Computed properties of Zr8V (I4/mmm)

Zr8V was built from Ta8V (I4/mmm) by replacing Ta by Zr.

PBEsol: plane-wave DFT (VASP), gave the structure
MACE-MPA-0: machine-learned potential, relaxed for itself

Computing times, on virtual CPUs of a shared Intel Xeon server
Method | k-points | One run
PBEsol (VASP) | 10×10×10 | 83 s on 12 CPUs
MACE-MPA-0 | n/a | under 1 s on 1 CPU
One run is the wall time to compute the 9-atom cell from scratch, at fixed geometry with those k-points, plus any analysis of its bands, orbitals and charges, which differs between methods.

A machine-learned potential finds that this structure, once disturbed, distorts and gains at least 18 meV per atom. The density of states is a broadened average over interpolated bands, and can be 20% or more from the value at the Fermi level itself.

Property | Method and value
Formation energy (eV/atom) | PBEsol gives 0.104, MACE-MPA-0 gives 0.106
Volume per atom (Å³) | PBEsol gives 21.04, MACE-MPA-0 gives 22.32
Density of states at E_F (states/eV per atom) | PBEsol gives 1.56

It has no band gap in PBEsol, and the states at the Fermi level are mainly Zr d and V d.

At 0 K, MACE-MPA-0 finds it unstable, with imaginary vibration at the zone centre (down to 49i cm⁻¹). In PBEsol it is unstable against its elements.

{"space_group": "I4/mmm (No. 139)", "abc_angstrom": [10.978, 10.978, 3.142], "angles": [90, 90, 90], "sites": [["V", "2a", 0, 0, 0], ["Zr", "8h", 0.3451, 0.3451, 0], ["Zr", "8i", 0, 0.3318, 0]]}